Monoclinic NbMoS4 from first principles

NbMoS4 was modelled from WMoS4 (P2/m; itself made from MoS2 by substitution) by replacing W by Nb.

Method
Structure relaxed by PBE+D3(BJ) in the program VASP.

Computing times, on virtual CPUs of a shared server
Method | k-points | One run
PBE+D3(BJ) (VASP) | 7×12×7 | 4 min on 1 CPU
r2SCAN+rVV10 (VASP) | 7×12×7 | 3.2 min on 4 CPUs
One run is the wall time to compute the 6-atom cell from scratch, at fixed geometry with those k-points, plus any analysis of its bands, orbitals and charges, which differs between methods.

A machine-learned potential finds that this structure, once disturbed, distorts and gains at least 20 meV per atom. The density of states is a broadened average over interpolated bands, and can be 20% or more from the value at the Fermi level itself. The formation energy's elemental references include the S8 molecule.

Structure
The crystal is monoclinic, P2/m (No. 10), with a = 5.588 Å, b = 3.231 Å, c = 6.254 Å, β = 107.6°. Its sites are S 2m (0.239, 0, 0.734), 2n (0.251, 1/2, 0.262); Mo 1a (0, 0, 0); Nb 1e (1/2, 1/2, 0).

Properties
Property | PBE+D3(BJ)
Formation energy (eV/atom) | −0.929
Volume per atom (Å³) | 17.93
Density of states at E_F (states/eV per atom) | 0.51

It has no band gap in PBE+D3(BJ), and the states at the Fermi level are mainly Mo d, S p and Nb d. The tight-binding model GFN1-xTB disagrees on the density of states at E_F, giving 0.75 states/eV per atom.